Relaxed structures: NbWCSi

The amount of N in NbWCSi was varied, by putting it in place of one C atom in cells of 32 and 16 atoms. In each cell the atoms and the lattice relaxed.

NbWCSi (Pmm2), relaxed in r2SCAN+rVV10 (VASP):
{"group": "Pmm2", "cell": {"a": 2.856, "b": 2.885, "c": 6.606}, "sites": [["C", "1b", 0, 0.5, 0.5074], ["Nb", "1d", 0.5, 0.5, 0.2409], ["Si", "1a", 0, 0, 0.9591], ["W", "1c", 0.5, 0, 0.6259]]}

N substituting for C in NbWCSi (Pmm2), 12.5% N, relaxed in PBEsol (VASP):
{"group": "Fmm2", "cell": {"a": 11.366, "b": 11.447, "c": 13.132}, "sites": [["C", "4a", 0, 0, 0.1221], ["C", "8b", 0.25, 0.25, 0.1221], ["C", "8c", 0, 0.2494, 0.6228], ["C", "8d", 0.2499, 0, 0.1225], ["N", "4a", 0, 0, 0.6232], ["Nb", "8d", 0.1246, 0, 0.7541], ["Nb", "8d", 0.1254, 0, 0.2539], ["Nb", "16e", 0.1248, 0.2498, 0.2542], ["Si", "8c", 0, 0.1237, 0.3947], ["Si", "8c", 0, 0.1252, 0.8948], ["Si", "16e", 0.2499, 0.1251, 0.8945], ["W", "16e", 0.1252, 0.1247, 0.5623], ["W", "16e", 0.1252, 0.1254, 0.0619]]}

N substituting for C in NbWCSi (Pmm2), 25% N, relaxed in PBEsol (VASP):
{"group": "Fmm2", "cell": {"a": 5.725, "b": 11.348, "c": 13.101}, "sites": [["C", "4a", 0, 0, 0.4977], ["C", "8c", 0, 0.2495, 0.4969], ["N", "4a", 0, 0, 0.9978], ["Nb", "8c", 0, 0.1242, 0.1294], ["Nb", "8c", 0, 0.1254, 0.6295], ["Si", "8b", 0.25, 0.25, 0.2691], ["Si", "8d", 0.2472, 0, 0.7698], ["W", "16e", 0.2499, 0.1254, 0.9371]]}

N substituting for C in NbWCSi (Pmm2), 25% N, relaxed in r2SCAN+rVV10 (VASP):
{"group": "Fmm2", "cell": {"a": 5.765, "b": 11.396, "c": 13.155}, "sites": [["C", "4a", 0, 0, 0.4966], ["C", "8c", 0, 0.2495, 0.4954], ["N", "4a", 0, 0, 0.9963], ["Nb", "8c", 0, 0.1244, 0.1302], ["Nb", "8c", 0, 0.1255, 0.63], ["Si", "8b", 0.25, 0.25, 0.2699], ["Si", "8d", 0.2463, 0, 0.7705], ["W", "16e", 0.2499, 0.1254, 0.4371]]}
